Crystal record: In3GaTeSe2S (P2/m)

In3GaTeSe2S was modelled from Ga4TeSe2S (P2/m; itself made from GaS by substitution) by replacing 75% of the Ga by In in an ordered pattern.

We optimised the atoms and lattice with plane-wave HSE06+D3 in VASP, keeping the symmetry. We then ran G0W0@r2SCAN (VASP) on the result.

Computing times, on virtual CPUs of a shared Intel Xeon server
Method | k-points | One run
HSE06+D3 (VASP) | 2×3×1 | 4.9 min on 16 CPUs
r2SCAN+D3(BJ) (VASP) | 4×7×2 | 3.6 min on 16 CPUs
G0W0@r2SCAN (VASP) | 2×4×1 | 50 min on 16 CPUs
evGW0@r2SCAN (VASP) | 2×3×1 | 25 min on 16 CPUs
One run is the wall time to compute the 16-atom cell from scratch, at fixed geometry with those k-points, plus any analysis of its bands, orbitals and charges, which differs between methods. Semilocal runs correct the energies, forces and stresses of HSE06+D3 (VASP) for a coarse k-mesh, and a single run's time leaves them out.

The G0W0@r2SCAN gap is rough, as its basis and k-mesh aren't fully converged. Spin-orbit coupling is left out of the properties listed below, though the crystal holds Te. HSE06+D3 (VASP): In tests on layered crystals, this functional mostly had a layer's own lattice within 1%, but put the layers 2 to 3% too far apart. The HSE06+D3 k-mesh is coarse, which can put its gap about 0.1 eV off.

The crystal is monoclinic (P2/m). Its primitive cell in extended XYZ format, in Å:
16
Lattice="6.9029 0 -0.021 0 3.9787 0 -0.0429 0 17.2112" pbc="T T T"
S 2.069 0 10.414
S 4.791 0 6.776
In 2.393 0 5.832
In 0.999 1.989 13.97
In 2.356 0 3.062
In 4.504 0 14.128
In 4.467 0 11.358
In 5.861 1.989 3.221
Ga 1.015 1.989 11.329
Ga 5.845 1.989 5.861
Se 1.136 1.989 7.062
Se 1.18 1.989 1.845
Se 5.68 1.989 15.345
Se 5.723 1.989 10.128
Te 2.129 0 15.562
Te 4.731 0 1.628

Property | HSE06+D3 | G0W0@r2SCAN
Band gap (eV) | 1.19 | 1.38
Volume per atom (Å³) | 29.54 | n/a

In HSE06+D3 the gap is direct. The self-consistent evGW0@r2SCAN in the program VASP gives a band gap of 1.41 eV. Rev-vdW-DF2 in the program VASP disagrees on the band gap, giving 0.18 eV. Local-orbital PBEsol+D3(BJ) in the program SIESTA disagrees on the band gap, giving 0.40 eV.

At 0 K, the machine-learned potential PET-MAD-S 1.6+D3(BJ) finds no imaginary vibration in a supercell of 64 atoms. Its HSE06+D3 energy of mixing from Ga4TeSe2S and In4TeSe2S in the P2/m structure is +28 meV/atom.